Crystal record: Mg3In2Ga3 (Immm)

This crystal was modelled from Mg3In2Sn3 (Immm) by replacing Sn by Ga.

VASP relaxed the cell in r2SCAN, with PBE PAW potentials (Mg, Ga_d, In_d), a 500 eV cutoff, Gaussian smearing of 0.1 eV. A copy was also relaxed with the machine-learned potential PET-OMAD-S.

Computing times, on virtual CPUs of a shared AMD EPYC server
Method | k-points | One run
r2SCAN (VASP) | 8×8×8 | 6 min on 2 CPUs
rSCAN (VASP) | 8×8×8 | 5.3 min on 2 CPUs
PET-OMAD-S | n/a | under 1 s on 1 CPU
One run is the wall time to compute the 8-atom cell from scratch, at fixed geometry with those k-points, plus any analysis of its bands, orbitals and charges, which differs between methods.

The density of states is a broadened average over interpolated bands, and can be 20% or more from the value at the Fermi level itself.

Method | Formation energy (eV/atom) | Volume per atom (Å³) | Bulk modulus (GPa) | Density of states at E_F (states/eV per atom)
r2SCAN | −0.066 | 20.49 | n/a | 0.37
PET-OMAD-S | −0.080 | 20.34 | 47 | n/a

It has no band gap in r2SCAN.

At 0 K, PET-OMAD-S finds a vibration that is very soft or unstable.

The crystal is orthorhombic (Immm). Its primitive cell in extended XYZ format, in Å:
8
Lattice="-4.2661 0 0 0 4.2275 0 2.1331 -2.1137 -9.0877" pbc="T T T"
Mg 0 0 0
Mg 0 2.114 -2.209
Mg -2.133 0 -6.879
In -2.133 2.114 -4.453
In 0 0 -4.635
Ga -2.133 2.114 0
Ga 0 2.114 -7.129
Ga -2.133 0 -1.958